Relaxed structures from a DFT study of Mn on Si's site in GeSi (F-43m)

They can include metastable forms and reference structures, such as a clean host or a free molecule. Learned potentials proposed many of the starting structures, and made any amorphous part.

A periodic cell (Ge27MnSi26, charge +3, atomic moments summing to 3.7 μB), relaxed in r2SCAN:
54
Lattice="-8.3202 0 8.3202 0 8.3202 8.3202 -8.3202 8.3202 0" pbc="T T T"
Ge -0.126 2.818 2.924
Si -4.173 4.162 4.133
Si -6.988 6.942 4.143
Si -9.752 9.633 4.21
Ge -2.755 2.841 5.529
Ge -5.523 5.602 5.498
Ge -2.773 8.315 5.547
Ge -8.333 8.299 5.588
Ge -5.55 11.079 5.568
Si -6.963 4.177 6.875
Si -9.71 6.876 6.949
Si -4.164 6.934 6.935
Si -12.414 9.637 6.869
Si -6.943 9.678 6.952
Si -9.679 12.476 6.953
Ge -5.331 2.93 8.077
Ge -8.307 5.531 8.335
Ge -2.742 5.587 8.295
Ge -11.064 8.304 8.324
Ge -5.55 8.316 8.332
Ge -8.313 11.094 8.334
Ge -2.773 11.079 8.323
Ge -5.541 13.858 8.321
Ge -16.609 8.341 8.354
Si -9.731 4.151 9.699
Si -12.508 6.949 9.683
Si -6.93 6.912 9.709
Si -9.697 9.682 9.706
Si -4.159 9.682 9.711
Mn -15.214 10.004 9.653
Si -12.447 12.48 9.742
Si -6.931 12.464 9.711
Si -9.687 15.259 9.751
Ge -5.569 5.529 11.095
Ge -11.108 5.59 11.102
Ge -8.315 8.314 11.091
Ge -2.804 8.299 11.104
Ge -13.926 8.357 11.067
Ge -11.087 11.067 11.1
Ge -5.546 11.093 11.084
Ge -8.33 13.845 11.102
Si -9.7 6.932 12.484
Si -12.495 9.684 12.485
Si -6.92 9.686 12.464
Si -9.717 12.444 12.486
Si -15.243 12.475 12.529
Si -12.483 15.198 12.476
Ge -5.54 8.304 13.831
Ge -8.319 11.07 13.847
Ge -8.328 5.593 13.901
Ge -11.098 13.846 13.873
Si -9.7 9.688 15.257
Si -12.48 12.445 15.266
Si -15.209 15.265 15.273

A periodic cell (Ge27MnSi26, charge +3, atomic moments summing to 2.5 μB), relaxed in r2SCAN:
54
Lattice="-8.3202 0 8.3202 0 8.3202 8.3202 -8.3202 8.3202 0" pbc="T T T"
Ge -5.54 2.793 2.776
Ge -0.075 2.842 2.85
Ge -11.105 8.318 2.787
Ge -5.547 8.3 2.764
Si -6.963 6.922 4.149
Si -4.165 4.168 4.151
Si -9.731 9.681 4.184
Ge -2.772 2.817 5.546
Ge -5.537 5.584 5.534
Ge -13.852 8.319 5.539
Ge -8.311 2.773 5.555
Ge -8.327 8.319 5.553
Si -6.946 4.175 6.912
Si -9.705 6.904 6.926
Si -4.163 6.933 6.938
Si -12.45 9.68 6.91
Si -6.942 9.684 6.93
Si -9.696 12.487 6.941
Ge -5.463 2.84 8.249
Ge -11.088 2.774 8.322
Ge -8.312 5.566 8.321
Ge -2.762 5.578 8.312
Ge -11.075 8.316 8.306
Ge -5.548 8.346 8.324
Ge -8.321 11.111 8.316
Ge -8.327 16.604 8.316
Si -9.728 4.177 9.684
Si -12.485 6.921 9.668
Si -6.929 6.923 9.708
Si -9.703 9.682 9.696
Si -4.155 9.686 9.718
Mn -15.266 9.814 9.693
Si -12.453 12.495 9.734
Si -6.931 12.456 9.706
Si -9.702 15.241 9.745
Ge -11.102 5.585 11.1
Ge -5.547 5.564 11.094
Ge -8.31 8.344 11.091
Ge -11.089 11.092 11.092
Ge -8.326 13.848 11.102
Si -9.698 6.933 12.476
Si -12.48 9.677 12.472
Si -6.917 9.686 12.485
Si -9.705 12.44 12.489
Si -15.229 12.494 12.503
Si -12.474 15.228 12.487
Ge -8.325 5.577 13.876
Ge -11.093 8.324 13.865
Ge -13.866 11.089 13.86
Ge -11.091 13.857 13.866
Si -12.474 12.44 15.247
Si -9.703 9.679 15.257
Si -15.219 15.241 15.258
Ge -13.858 13.848 16.629

A periodic cell (Ge27MnSi26, charge +1, atomic moments summing to 2.4 μB), relaxed in r2SCAN:
54
Lattice="-8.3202 0 8.3202 0 8.3202 8.3202 -8.3202 8.3202 0" pbc="T T T"
Ge -0.056 2.824 2.844
Ge -5.562 8.317 2.757
Si -4.17 4.168 4.145
Si -6.966 6.938 4.151
Si -9.726 9.679 4.183
Ge -2.772 2.811 5.545
Ge -5.535 5.574 5.523
Ge -2.773 8.311 5.545
Ge -0.009 5.569 5.564
Ge -8.324 8.313 5.564
Ge -5.544 11.079 5.554
Si -6.942 4.178 6.902
Si -9.704 6.915 6.935
Si -4.162 6.942 6.934
Si -12.456 9.68 6.911
Si -6.934 9.704 6.938
Si -9.692 12.484 6.946
Ge -5.482 2.825 8.254
Ge -8.308 5.544 8.323
Ge -2.757 5.567 8.306
Ge -11.075 8.314 8.314
Ge -5.547 8.318 8.322
Ge -8.315 11.086 8.325
Ge -2.769 11.078 8.321
Ge -5.537 13.841 8.314
Ge -8.31 16.62 8.324
Si -9.724 4.175 9.69
Si -12.486 6.937 9.672
Si -6.93 6.934 9.708
Si -9.701 9.704 9.706
Si -4.16 9.705 9.706
Mn -15.264 9.819 9.694
Si -12.455 12.494 9.728
Si -6.931 12.475 9.707
Si -9.699 15.251 9.742
Ge -5.548 5.547 11.093
Ge -11.107 5.571 11.102
Ge -8.316 8.316 11.091
Ge -2.786 8.316 11.097
Ge -11.087 11.078 11.095
Ge -5.546 11.087 11.089
Ge -8.323 13.841 11.1
Si -9.702 6.942 12.479
Si -12.482 9.701 12.479
Si -6.928 9.703 12.473
Si -15.233 12.497 12.51
Si -9.71 12.464 12.489
Si -12.474 15.238 12.482
Ge -5.538 8.314 13.85
Ge -8.312 11.078 13.861
Ge -11.089 13.853 13.867
Si -12.466 12.464 15.249
Si -9.702 9.7 15.251
Si -15.214 15.251 15.257

A periodic cell (Ge27MnSi26, charge +1, atomic moments summing to 3.7 μB), relaxed in r2SCAN:
54
Lattice="-8.3202 0 8.3202 0 8.3202 8.3202 -8.3202 8.3202 0" pbc="T T T"
Ge -8.308 5.569 2.775
Ge -0.085 2.82 2.85
Si -6.91 6.951 4.147
Si -4.164 4.159 4.15
Si -9.728 9.662 4.187
Ge -2.769 2.802 5.546
Ge -5.542 5.572 5.53
Ge -8.313 8.306 5.559
Ge -5.534 11.083 5.555
Si -6.93 4.156 6.905
Si -9.698 6.904 6.938
Si -4.157 6.925 6.933
Si -12.45 9.662 6.907
Si -6.932 9.696 6.937
Si -9.693 12.477 6.944
Ge -5.47 2.819 8.228
Ge -8.312 5.529 8.322
Ge -13.865 5.568 8.328
Ge -2.756 5.57 8.318
Ge -11.078 8.306 8.323
Ge -5.547 8.317 8.323
Ge -8.312 11.096 8.327
Ge -2.781 11.09 8.314
Si -9.728 4.154 9.703
Si -6.93 6.911 9.707
Si -12.492 6.953 9.723
Si -9.7 9.695 9.705
Si -4.161 9.695 9.708
Mn -15.26 9.809 9.697
Si -12.459 12.463 9.714
Si -6.93 12.484 9.708
Si -9.688 15.271 9.706
Ge -11.106 5.574 11.092
Ge -8.314 8.316 11.091
Ge -2.786 8.307 11.095
Ge -13.859 8.377 11.103
Ge -11.082 11.082 11.104
Ge -5.548 11.095 11.09
Ge -13.869 13.848 11.089
Si -9.705 6.926 12.481
Si -12.464 9.676 12.493
Si -6.93 9.696 12.477
Si -15.246 12.466 12.502
Si -9.697 12.478 12.471
Si -12.48 15.221 12.476
Ge -5.542 8.308 13.85
Ge -8.318 5.571 13.88
Ge -11.093 8.321 13.866
Ge -8.323 11.091 13.857
Ge -11.089 13.855 13.868
Si -9.727 9.692 15.23
Si -12.486 12.479 15.261
Si -15.254 15.27 15.266
Ge -8.343 8.372 16.609

A periodic cell (Ge27MnSi26, charge -3), relaxed in r2SCAN:
54
Lattice="-8.3202 0 8.3202 0 8.3202 8.3202 -8.3202 8.3202 0" pbc="T T T"
Ge -5.54 2.802 2.779
Ge -8.306 5.633 2.771
Ge -11.076 8.331 2.782
Si -9.648 9.746 4.116
Si -4.133 4.174 4.185
Si -6.868 6.968 4.195
Ge -8.317 8.327 5.549
Ge -8.324 2.807 5.554
Ge -5.55 5.521 5.58
Ge -11.089 5.575 5.551
Ge -13.855 8.33 5.559
Ge -11.082 11.052 5.557
Si -4.146 6.937 6.934
Si -6.926 9.731 6.936
Si -9.713 12.501 6.926
Si -6.885 4.108 6.996
Si -9.691 6.95 6.955
Si -12.524 9.747 6.99
Ge -8.323 0.199 8.3
Ge -11.083 2.806 8.316
Ge -8.32 5.517 8.32
Ge -13.872 5.632 8.332
Ge -11.097 8.329 8.328
Ge -5.541 8.326 8.326
Ge -8.311 11.124 8.33
Ge -11.094 13.862 8.349
Ge -14.065 10.914 8.509
Si -6.928 6.925 9.711
Mn -15.21 9.434 9.748
Si -9.705 9.732 9.715
Si -4.148 9.731 9.71
Si -12.535 12.434 9.665
Si -6.925 12.538 9.715
Si -9.693 15.326 9.651
Si -9.642 4.108 9.756
Si -12.456 6.972 9.774
Ge -16.445 10.913 10.899
Ge -11.064 5.525 11.086
Ge -8.315 8.327 11.098
Ge -11.095 11.126 11.102
Ge -13.855 13.841 11.104
Ge -13.798 8.412 11.179
Si -15.294 12.434 12.426
Si -9.707 6.937 12.492
Si -12.436 9.728 12.528
Si -6.929 9.731 12.49
Si -9.686 12.533 12.464
Si -12.485 15.273 12.471
Ge -11.089 8.335 13.872
Ge -13.859 11.126 13.868
Ge -16.614 13.86 13.861
Si -9.74 9.726 15.217
Si -12.495 12.532 15.276
Si -15.306 15.322 15.256

A periodic cell (Ge27MnSi26, charge -3, atomic moments summing to 2.8 μB), relaxed in r2SCAN:
54
Lattice="-8.3202 0 8.3202 0 8.3202 8.3202 -8.3202 8.3202 0" pbc="T T T"
Ge -2.767 5.525 2.768
Ge -11.058 8.323 2.75
Ge -5.532 8.287 2.803
Si -9.645 9.741 4.099
Si -4.149 4.154 4.166
Si -6.896 6.913 4.161
Ge -5.549 5.524 5.546
Ge -11.092 5.554 5.545
Ge -8.304 8.318 5.518
Ge -11.095 11.04 5.545
Ge -8.327 2.769 5.571
Ge -13.88 8.317 5.569
Ge -8.316 13.843 5.551
Si -6.93 4.183 6.943
Si -4.15 6.929 6.92
Si -9.717 6.98 6.924
Si -6.923 9.717 6.914
Si -9.716 12.469 6.921
Si -12.541 9.735 6.987
Ge -11.054 2.77 8.317
Ge -13.856 5.546 8.317
Ge -8.331 5.579 8.304
Ge -11.123 8.322 8.338
Ge -5.531 8.322 8.308
Ge -8.323 11.08 8.317
Ge -11.096 13.843 8.324
Ge -5.655 2.818 8.401
Si -9.678 4.183 9.712
Si -6.934 6.96 9.704
Mn -15.254 9.65 9.725
Si -9.719 9.721 9.713
Si -4.142 9.724 9.696
Si -12.507 12.499 9.699
Si -6.933 12.484 9.703
Si -9.7 15.242 9.655
Si -12.479 6.921 9.751
Ge -8.215 2.846 11.025
Ge -5.528 5.583 11.106
Ge -8.334 8.319 11.105
Ge -11.123 11.093 11.098
Ge -5.543 11.083 11.093
Ge -8.325 13.868 11.091
Si -9.713 6.929 12.492
Si -12.489 9.668 12.475
Si -6.943 9.717 12.493
Si -15.245 12.514 12.474
Si -9.704 12.479 12.477
Si -12.462 15.303 12.482
Ge -13.852 11.092 13.842
Ge -11.091 8.34 13.869
Si -15.286 15.234 15.248
Si -9.686 9.664 15.259
Si -12.47 12.477 15.255
Ge -16.628 16.62 16.618

A periodic cell (Ge27MnSi26, charge -2, atomic moments summing to 4.2 μB), relaxed in r2SCAN:
54
Lattice="-8.3202 0 8.3202 0 8.3202 8.3202 -8.3202 8.3202 0" pbc="T T T"
Ge -8.283 8.319 0.034
Ge -5.542 2.772 2.775
Ge -0.04 2.795 2.82
Ge -8.325 5.548 2.783
Ge -11.079 8.306 2.783
Si -6.906 6.954 4.139
Si -4.159 4.183 4.158
Si -9.718 9.734 4.174
Ge -2.773 2.775 5.545
Ge -5.566 5.569 5.526
Ge -8.325 8.307 5.534
Ge -8.306 2.758 5.577
Ge -13.854 8.307 5.56
Si -6.885 4.166 6.928
Si -9.693 6.912 6.94
Si -4.15 6.938 6.921
Si -12.461 9.734 6.921
Si -6.938 9.705 6.925
Si -9.705 12.5 6.932
Ge -11.063 2.757 8.329
Ge -5.494 2.796 8.281
Ge -13.853 5.548 8.311
Ge -8.308 5.509 8.33
Ge -11.099 8.305 8.309
Ge -5.543 8.315 8.318
Ge -8.32 11.094 8.318
Ge -11.074 13.887 8.335
Si -6.929 6.925 9.708
Si -12.496 6.955 9.728
Si -9.711 9.704 9.7
Si -4.149 9.703 9.714
Mn -15.271 9.837 9.687
Si -12.465 12.49 9.668
Si -6.93 12.491 9.706
Si -9.691 15.266 9.685
Si -9.713 4.168 9.75
Ge -13.915 8.342 11.04
Ge -11.111 5.571 11.073
Ge -8.317 8.316 11.095
Ge -11.114 11.08 11.087
Ge -13.868 13.833 11.089
Si -9.714 6.939 12.488
Si -12.504 9.66 12.453
Si -6.923 9.704 12.491
Si -15.291 12.489 12.489
Si -9.698 12.45 12.481
Si -12.481 15.235 12.478
Ge -13.871 11.08 13.841
Ge -11.095 8.348 13.862
Ge -11.088 13.838 13.869
Ge -16.621 13.886 13.883
Si -9.683 9.657 15.275
Si -12.477 12.45 15.257
Si -15.272 15.266 15.267

A periodic cell (Ge27MnSi26, atomic moments summing to 3 μB), relaxed in r2SCAN:
54
Lattice="-8.3202 0 8.3202 0 8.3202 8.3202 -8.3202 8.3202 0" pbc="T T T"
Ge -0.058 2.807 2.82
Ge -8.309 5.566 2.777
Si -4.161 4.166 4.154
Si -6.907 6.954 4.153
Si -9.719 9.671 4.177
Ge -2.769 2.791 5.547
Ge -5.544 5.558 5.534
Ge -2.774 8.308 5.544
Ge -8.309 8.305 5.557
Ge -5.533 11.078 5.554
Si -6.933 4.161 6.908
Si -9.698 6.918 6.938
Si -4.159 6.931 6.934
Si -12.46 9.673 6.918
Si -6.931 9.707 6.939
Si -9.695 12.483 6.942
Ge -5.499 2.807 8.257
Ge -8.312 5.527 8.322
Ge -13.862 5.565 8.327
Ge -2.76 5.559 8.319
Ge -11.079 8.306 8.327
Ge -5.546 8.312 8.322
Ge -8.309 11.094 8.328
Ge -2.78 11.082 8.31
Si -9.725 4.16 9.699
Si -6.931 6.923 9.707
Si -12.486 6.956 9.725
Si -9.698 9.708 9.706
Si -4.164 9.708 9.707
Mn -15.259 9.765 9.697
Si -12.462 12.47 9.717
Si -6.929 12.497 9.709
Si -9.693 15.273 9.706
Ge -11.102 5.56 11.091
Ge -8.316 8.312 11.091
Ge -2.785 8.308 11.09
Ge -13.851 8.367 11.111
Ge -11.083 11.078 11.105
Ge -5.548 11.095 11.091
Ge -13.868 13.848 11.09
Si -9.704 6.931 12.479
Si -12.46 9.685 12.498
Si -6.93 9.707 12.474
Si -15.244 12.472 12.498
Si -9.698 12.486 12.473
Si -12.481 15.233 12.477
Ge -8.318 5.558 13.876
Ge -5.546 8.307 13.852
Ge -8.325 11.083 13.857
Ge -11.088 13.856 13.868
Si -9.731 9.696 15.224
Si -12.484 12.487 15.258
Si -15.254 15.272 15.261
Ge -8.349 8.364 16.603

A periodic cell (Ge64MnSi63, charge +1, atomic moments summing to 2.5 μB), relaxed in r2SCAN:
128
Lattice="-11.0936 0 11.0936 0 11.0936 11.0936 -11.0936 11.0936 0" pbc="T T T"
Ge -0.045 2.806 2.824
Ge -2.784 5.561 2.78
Ge -5.547 8.322 2.779
Ge -8.306 11.067 2.79
Si -4.166 4.163 4.156
Si -6.939 6.936 4.155
Si -9.725 9.703 4.163
Si -12.494 12.466 4.175
Ge -5.548 0.001 5.546
Ge -5.549 5.553 5.546
Ge -13.867 8.32 5.547
Ge -8.317 8.322 5.546
Ge -5.545 11.096 5.549
Ge -2.782 2.79 5.556
Ge -0.006 5.56 5.558
Ge -2.778 8.326 5.55
Ge -11.094 11.094 5.558
Ge -8.32 13.865 5.553
Si -6.938 4.162 6.928
Si -9.718 6.939 6.928
Si -4.16 6.934 6.934
Si -12.483 9.704 6.938
Si -6.937 9.713 6.929
Si -15.253 12.471 6.934
Si -9.705 12.482 6.94
Si -12.476 15.255 6.939
Ge -5.537 2.789 8.311
Ge -13.867 5.546 8.32
Ge -8.315 5.562 8.308
Ge -2.771 5.552 8.322
Ge -16.64 8.32 8.32
Ge -11.094 8.32 8.323
Ge -5.544 8.326 8.314
Ge -0.005 8.32 8.319
Ge -13.865 11.094 8.322
Ge -8.319 11.091 8.323
Ge -11.093 13.865 8.325
Ge -5.547 13.866 8.323
Ge -8.321 16.636 8.322
Si -9.712 4.169 9.696
Si -12.48 6.931 9.706
Si -6.933 6.94 9.705
Si -15.25 9.703 9.704
Si -9.707 9.707 9.708
Si -4.158 9.712 9.707
Si -18.012 12.466 9.692
Si -12.479 12.479 9.709
Si -6.934 12.481 9.708
Si -15.248 15.255 9.71
Si -9.707 15.252 9.709
Si -12.475 18.029 9.712
Ge -8.272 2.807 11.046
Ge -11.089 5.552 11.097
Ge -5.537 5.559 11.086
Ge -13.863 8.32 11.092
Ge -8.318 8.323 11.092
Ge -2.775 8.32 11.087
Ge -16.629 11.095 11.093
Ge -11.093 11.092 11.095
Ge -5.549 11.091 11.093
Ge -0.022 11.063 11.07
Ge -13.864 13.865 11.094
Ge -8.32 13.866 11.095
Ge -2.779 13.865 11.094
Ge -11.093 16.637 11.095
Ge -5.549 16.637 11.095
Ge -8.32 19.403 11.091
Si -12.488 4.167 12.474
Si -15.257 6.939 12.468
Si -9.707 6.942 12.481
Si -18.026 9.704 12.462
Si -12.48 9.707 12.48
Si -6.934 9.707 12.481
Mn -20.807 12.523 12.473
Si -15.248 12.481 12.482
Si -9.706 12.48 12.481
Si -4.166 12.48 12.479
Si -18.018 15.26 12.49
Si -12.479 15.252 12.48
Si -6.935 15.252 12.481
Si -15.251 18.031 12.493
Si -9.707 18.021 12.48
Si -12.484 20.797 12.497
Ge -8.323 5.553 13.864
Ge -11.095 8.323 13.869
Ge -5.55 8.321 13.869
Ge -13.864 11.091 13.869
Ge -8.32 11.093 13.867
Ge -2.784 11.094 13.868
Ge -16.635 13.865 13.868
Ge -11.092 13.866 13.867
Ge -5.549 13.865 13.867
Ge -13.865 16.636 13.866
Ge -8.32 16.638 13.866
Ge -11.096 19.403 13.867
Si -12.481 6.94 15.256
Si -15.258 9.713 15.252
Si -9.706 9.708 15.253
Si -18.028 12.486 15.254
Si -12.479 12.481 15.253
Si -6.934 12.48 15.252
Si -20.792 15.262 15.264
Si -15.252 15.254 15.257
Si -9.706 15.252 15.252
Si -18.026 18.026 15.255
Si -12.485 18.021 15.258
Si -15.258 20.797 15.257
Ge -8.318 8.321 16.639
Ge -11.095 11.091 16.638
Ge -13.865 13.865 16.64
Ge -8.32 13.865 16.637
Ge -16.641 16.639 16.64
Ge -11.092 16.637 16.638
Si -12.479 9.713 18.03
Si -15.255 12.486 18.026
Si -9.709 12.481 18.021
Si -18.023 15.255 18.03
Si -12.483 15.256 18.026
Si -20.789 18.031 18.031
Si -15.254 18.026 18.027
Si -18.024 20.797 18.023
Ge -13.871 11.096 19.409
Ge -8.32 11.094 19.403
Ge -11.093 13.865 19.408
Si -12.484 12.487 20.797
Si -15.255 15.256 20.798
Si -18.023 18.021 20.796
Si -20.785 20.796 20.796

A periodic cell (Ge64MnSi63, charge -1, atomic moments summing to 3.6 μB), relaxed in r2SCAN:
128
Lattice="-11.0936 0 11.0936 0 11.0936 11.0936 -11.0936 11.0936 0" pbc="T T T"
Ge -11.092 8.33 2.775
Ge -5.544 8.309 2.769
Ge -13.844 11.088 2.756
Ge -8.316 11.079 2.787
Si -12.442 12.485 4.126
Si -4.158 4.158 4.155
Si -6.936 6.929 4.158
Si -9.672 9.693 4.162
Ge -5.548 5.541 5.544
Ge -13.867 8.319 5.546
Ge -2.775 8.324 5.547
Ge -11.077 11.086 5.53
Ge -13.853 13.862 5.534
Ge -11.094 5.545 5.551
Ge -8.324 8.308 5.552
Ge -16.636 11.093 5.55
Si -6.938 4.159 6.934
Si -9.704 6.937 6.932
Si -4.162 6.931 6.932
Si -12.477 9.715 6.925
Si -6.933 9.706 6.928
Si -15.253 12.484 6.934
Si -9.704 12.481 6.924
Si -12.477 15.253 6.933
Ge -11.098 2.762 8.34
Ge -13.864 5.543 8.323
Ge -8.326 5.56 8.306
Ge -16.642 8.32 8.322
Ge -11.095 8.322 8.313
Ge -5.547 8.324 8.32
Ge -13.87 11.093 8.318
Ge -8.321 11.093 8.317
Ge -16.655 13.862 8.334
Ge -11.091 13.861 8.318
Ge -13.868 16.635 8.321
Ge -11.09 19.399 8.315
Si -9.702 4.184 9.693
Si -12.481 6.942 9.707
Si -6.933 6.933 9.704
Si -15.264 9.716 9.711
Si -9.707 9.707 9.704
Si -4.154 9.706 9.706
Si -18.064 12.485 9.743
Si -12.483 12.481 9.705
Si -6.93 12.48 9.704
Si -15.256 15.251 9.711
Si -9.707 15.252 9.704
Si -12.479 18.02 9.708
Ge -13.845 2.761 11.09
Ge -8.324 2.857 11.096
Ge -16.635 5.545 11.094
Ge -11.097 5.553 11.091
Ge -19.413 8.331 11.095
Ge -13.875 8.323 11.093
Ge -8.32 8.32 11.093
Ge -16.661 11.087 11.11
Ge -11.095 11.093 11.093
Ge -5.542 11.093 11.093
Ge -0.009 11.075 11.077
Ge -13.87 13.86 11.097
Ge -8.319 13.864 11.093
Ge -11.088 16.637 11.099
Ge -16.629 16.652 11.098
Ge -13.87 19.402 11.098
Si -12.477 20.787 12.446
Si -12.489 4.179 12.487
Si -15.255 6.937 12.484
Si -9.707 6.935 12.481
Si -18.03 9.697 12.516
Si -12.484 9.708 12.48
Si -6.93 9.707 12.48
Mn -20.805 12.486 12.477
Si -15.265 12.481 12.483
Si -9.707 12.481 12.481
Si -4.149 12.48 12.477
Si -18.015 15.275 12.479
Si -12.483 15.252 12.48
Si -6.931 15.252 12.481
Si -15.254 18.03 12.477
Si -9.706 18.035 12.481
Ge -11.083 2.857 13.872
Ge -13.879 5.559 13.861
Ge -11.095 8.321 13.868
Ge -13.872 11.093 13.867
Ge -8.319 11.093 13.868
Ge -16.659 13.856 13.873
Ge -11.095 13.864 13.869
Ge -5.544 13.859 13.864
Ge -19.408 16.649 13.875
Ge -13.872 16.639 13.868
Ge -8.324 16.636 13.863
Ge -16.632 19.418 13.87
Si -15.242 20.811 15.249
Si -12.483 6.933 15.255
Si -15.26 9.706 15.254
Si -9.708 9.707 15.257
Si -18.027 12.439 15.256
Si -12.485 12.48 15.258
Si -6.931 12.48 15.256
Si -15.26 15.247 15.25
Si -20.802 15.279 15.272
Si -9.707 15.252 15.257
Si -18.023 18.037 15.258
Si -12.478 18.027 15.251
Ge -16.634 11.101 16.648
Ge -11.094 11.093 16.645
Ge -19.408 13.857 16.625
Ge -13.871 13.867 16.646
Ge -8.323 13.859 16.643
Ge -16.64 16.638 16.641
Ge -19.411 19.417 16.649
Ge -22.183 16.654 16.655
Si -12.482 9.706 18.033
Si -15.255 12.47 18.026
Si -9.71 12.48 18.038
Si -18.03 15.247 18.023
Si -12.475 15.246 18.035
Si -20.804 18.03 18.027
Si -15.253 18.026 18.029
Si -18.031 20.811 18.037
Ge -13.878 11.102 19.403
Ge -16.634 13.866 19.411
Ge -19.413 16.639 19.41
Ge -19.431 22.179 19.435
Si -12.482 12.437 20.797
Si -15.245 15.245 20.807
Si -18.03 18.027 20.804
Si -20.836 20.782 20.799

A periodic cell (Ge64MnSi63, atomic moments summing to 3 μB), relaxed in r2SCAN:
128
Lattice="-11.0936 0 11.0936 0 11.0936 11.0936 -11.0936 11.0936 0" pbc="T T T"
Ge -5.55 5.553 0.001
Ge -0.037 2.797 2.803
Ge -8.321 5.549 2.771
Ge -2.781 5.548 2.771
Ge -11.082 8.344 2.77
Si -4.162 4.157 4.158
Si -6.934 6.937 4.159
Si -9.678 9.717 4.162
Si -12.481 12.46 4.165
Ge -5.547 0 5.545
Ge -5.548 5.548 5.545
Ge -11.091 5.553 5.543
Ge -13.865 8.32 5.546
Ge -2.772 8.316 5.546
Ge -2.775 2.776 5.55
Ge -8.32 8.318 5.551
Ge -11.082 11.085 5.55
Ge -5.522 11.09 5.571
Ge -8.306 13.856 5.554
Ge -11.091 16.637 5.551
Si -6.935 4.157 6.931
Si -9.705 6.935 6.932
Si -4.159 6.929 6.934
Si -12.478 9.705 6.936
Si -6.931 9.705 6.934
Si -15.252 12.47 6.935
Si -9.703 12.479 6.938
Si -12.476 15.249 6.938
Ge -5.543 2.776 8.318
Ge -8.323 5.549 8.311
Ge -16.64 8.32 8.322
Ge -11.092 8.314 8.321
Ge -5.547 8.316 8.321
Ge -13.863 11.093 8.324
Ge -8.319 11.088 8.325
Ge -2.798 11.092 8.295
Ge -11.089 13.864 8.324
Ge -5.546 13.866 8.321
Ge -13.864 16.64 8.323
Ge -8.322 16.646 8.325
Si -9.712 4.157 9.695
Si -12.479 6.929 9.708
Si -6.934 6.923 9.706
Si -15.252 9.705 9.71
Si -9.706 9.701 9.709
Si -4.16 9.707 9.705
Si -18.023 12.46 9.704
Si -12.477 12.481 9.71
Si -6.933 12.479 9.709
Si -15.249 15.249 9.71
Si -9.706 15.256 9.71
Si -12.478 18.031 9.709
Ge -8.296 2.797 11.051
Ge -11.091 5.541 11.093
Ge -19.418 8.344 11.103
Ge -13.866 8.315 11.094
Ge -8.318 8.312 11.093
Ge -2.771 8.324 11.094
Ge -16.638 11.086 11.105
Ge -11.092 11.089 11.095
Ge -5.549 11.088 11.094
Ge -13.863 13.864 11.098
Ge -8.319 13.867 11.096
Ge -2.781 13.861 11.083
Ge -16.637 16.636 11.095
Ge -11.091 16.644 11.096
Si -12.487 4.154 12.474
Si -15.255 6.935 12.48
Si -9.707 6.928 12.48
Si -18.029 9.72 12.507
Si -12.478 9.701 12.48
Si -6.934 9.701 12.481
Mn -20.796 12.461 12.483
Si -15.25 12.48 12.483
Si -9.705 12.479 12.481
Si -4.163 12.48 12.476
Si -18.027 15.237 12.489
Si -12.477 15.256 12.48
Si -6.933 15.256 12.481
Si -15.252 18.027 12.481
Si -9.707 18.037 12.48
Si -12.471 20.821 12.467
Ge -16.637 8.319 13.866
Ge -11.094 8.312 13.869
Ge -19.364 11.122 13.922
Ge -13.863 11.088 13.867
Ge -8.32 11.089 13.867
Ge -2.779 11.089 13.862
Ge -16.635 13.856 13.88
Ge -11.091 13.867 13.867
Ge -5.548 13.863 13.865
Ge -19.415 16.634 13.867
Ge -13.861 16.645 13.866
Ge -16.639 19.408 13.868
Si -12.473 18.039 15.246
Si -12.48 6.923 15.253
Si -15.252 9.706 15.255
Si -9.706 9.701 15.253
Si -17.986 12.461 15.295
Si -12.479 12.48 15.253
Si -6.934 12.481 15.252
Si -20.791 15.239 15.258
Si -15.248 15.257 15.253
Si -9.705 15.257 15.253
Si -18.027 18.022 15.253
Si -15.256 20.797 15.254
Ge -11.093 11.088 16.637
Ge -13.867 13.865 16.64
Ge -8.321 13.864 16.638
Ge -16.639 16.638 16.641
Ge -19.412 19.408 16.64
Si -12.481 9.706 18.027
Si -15.254 12.48 18.026
Si -9.71 12.48 18.022
Si -18.027 15.258 18.033
Si -12.48 15.258 18.02
Si -20.8 18.027 18.027
Si -15.253 18.027 18.027
Si -18.026 20.797 18.024
Ge -11.092 8.322 19.413
Ge -8.325 11.088 19.406
Ge -11.103 13.862 19.404
Ge -13.867 16.638 19.413
Si -12.522 12.472 20.756
Si -15.259 15.258 20.8
Si -18.034 18.04 20.807
Si -20.814 20.818 20.804
Ge -11.146 11.131 22.128
